Crystal record: ScNi2Cu4 (Pnma)

The starting structure is that of SmCu6 (Pnma), with the Cu on one of its sites replaced by Ni, and Sm replaced by Sc.

VASP relaxed the atoms and the lattice in PBE, with PBE PAW potentials (Sc_sv, Ni_pv, Cu), a 520 eV cutoff, Gaussian smearing of 0.1 eV and 4×6×3 k-points along the computed cell's own vectors. The spins are collinear and spin–orbit coupling is left out, so no moment has an orbital part. An atom's moment is the part within a sphere round it, so the atoms' moments needn't add up to the cell's.

Computing times, on virtual CPUs of a shared Intel Xeon server
Method | k-points | Work | Runs | Total CPU time
PBE (VASP) | 4×6×3 | 1 cell of 28 atoms, relaxed | 4 | 8.9 h
A total includes any relaxation, mostly from another method's geometry, and further runs for band edges, spin states, other properties or references, whose cells and meshes can differ.

The PBE formation energy is against the pure elements, each relaxed by the same method, and has no fitted corrections. In a test on known compounds, such values lay typically 0.05 eV per atom from measured enthalpies, and over 0.18 in one case of ten. It doesn't show whether the crystal is stable against other compounds.

The crystal is orthorhombic, Pnma (No. 62), with a = 7.812 Å, b = 4.824 Å, c = 9.837 Å. These and the sites are of the conventional cell, and the computed one has 28 atoms.

Element | Site | Position | Spin moment in PBE (μB)
Sc | 4c | 0.2476, 3/4, 0.0744 | 0.00
Ni | 8d | 0.0618, 0.5089, 0.3053 | 0.00
Cu | 4c | 0.1482, 1/4, 0.8532 | 0.00
Cu | 4c | 0.3098, 1/4, 0.2539 | 0.00
Cu | 4c | 0.0518, 1/4, 0.0868 | 0.00
Cu | 4c | 0.4053, 1/4, 0.0169 | 0.00

Property | Method and value
Net spin moment of the 28-atom cell | PBE gives 0.00 μB
Formation energy | PBE gives −0.151 eV/atom
Volume | PBE gives 13.24 Å³ per atom

In PBE the state given has no atom with a moment of 0.1 μB or more, and no gap or one of under 0.1 eV. Its spins started with sizes of 1.5 μB on Ni. The crystal was first relaxed from a start with parallel spins, and two other patterns of signs were then tried at that geometry. Both ended with much the same moments as the first. An order that wasn't tried may lie lower. The relaxation kept the symmetry of the atoms and their starting spins. Any distortions of under 0.02 Å were then averaged out.